MnAu5Sb (P4/mmm)

MnAu5Sb was modelled from MnNi5Sb (P4/mmm) by replacing Ni by Cu, then replacing Cu by Au.

PBEsol: plane-wave DFT (VASP), gave the structure
HSE06: hybrid DFT (our DFT code), at the PBEsol geometry

Computing times, on virtual CPUs of a shared AMD EPYC server
Method | k-points | One run
PBEsol (VASP) | 11×11×5 | not given
OFR2 (VASP) | 11×11×5 | not given
r2SCAN (our DFT code) | 11×11×5 | 66 s on 1 CPU
HSE06 (our DFT code) | 9×9×4 | 42 s on 12 CPUs
PBEsol+DMFT (w2dynamics) | 10×10×4 | not given
One run is the wall time to compute the 7-atom cell from scratch, at fixed geometry with those k-points, plus any analysis of its bands, orbitals and charges, which differs between methods. DMFT's k-points and times are for primitive cells, which can have fewer atoms, and one run covers its bands and all the iterations of its loop.

The formation energy's elemental references include antiferromagnetic fcc Mn. The anisotropy is the energy with the spins across an axis, as a mean over such directions, less that with them along it. Here that axis is the crystal's main axis of symmetry. It is the spin-orbit part alone, with no dipolar or shape energy, for a perfectly ordered crystal at 0 K, from the magnetic force theorem on a finer k-mesh than the one listed (in the first method, 16×16×8). In tests on 17 metals, PBEsol gave the measured sign for 16, but came within a factor of two for only 10. HSE06 tends to make a metal's bands too wide and its moments too large, so a GGA is often nearer to measurement. Bulk MnAu5Sb was computed with parallel spins. At its relaxed geometry under PBEsol, the lower of two antiparallel starts ends within 15 meV per magnetic atom, so the true order is left open.

data_MnAu5Sb
_symmetry_space_group_name_H-M 'P4/mmm'
_symmetry_Int_Tables_number 123
_cell_length_a 3.998
_cell_length_b 3.998
_cell_length_c 8.252
_cell_angle_alpha 90
_cell_angle_beta 90
_cell_angle_gamma 90
loop_
_atom_site_label
_atom_site_fract_x
_atom_site_fract_y
_atom_site_fract_z
Mn1 0 0 0
Au1 0.5 0.5 0
Au2 0 0.5 0.2466
Sb1 0.5 0.5 0.5

Property | PBEsol | HSE06
Formation energy (eV/atom) | 0.023 | n/a
Spin moment per atom (μB) | 0.64 | 0.66
Volume per atom (Å³) | 18.85 | n/a
Magnetocrystalline anisotropy (positive for an easy axis), in meV/atom | −0.137 | n/a

It has no band gap in PBEsol. It has none in HSE06 either. Dynamical mean-field theory (PBEsol+DMFT in w2dynamics; U = 6 eV and J = 0.76 eV on Mn d; a static U of 2 eV on Sb p) describes the paramagnet at 600 K. Such results depend on U and J, and some true Mott insulators stay metals. The paramagnet is a metal whose carriers scatter strongly off the large moments of Mn, so no mass enhancement is given. It has unscreened d moments of up to 4.0 μB.

At 0 K, PBEsol in our DFT code finds no imaginary vibration at the zone centre. In PBEsol it is unstable against its elements.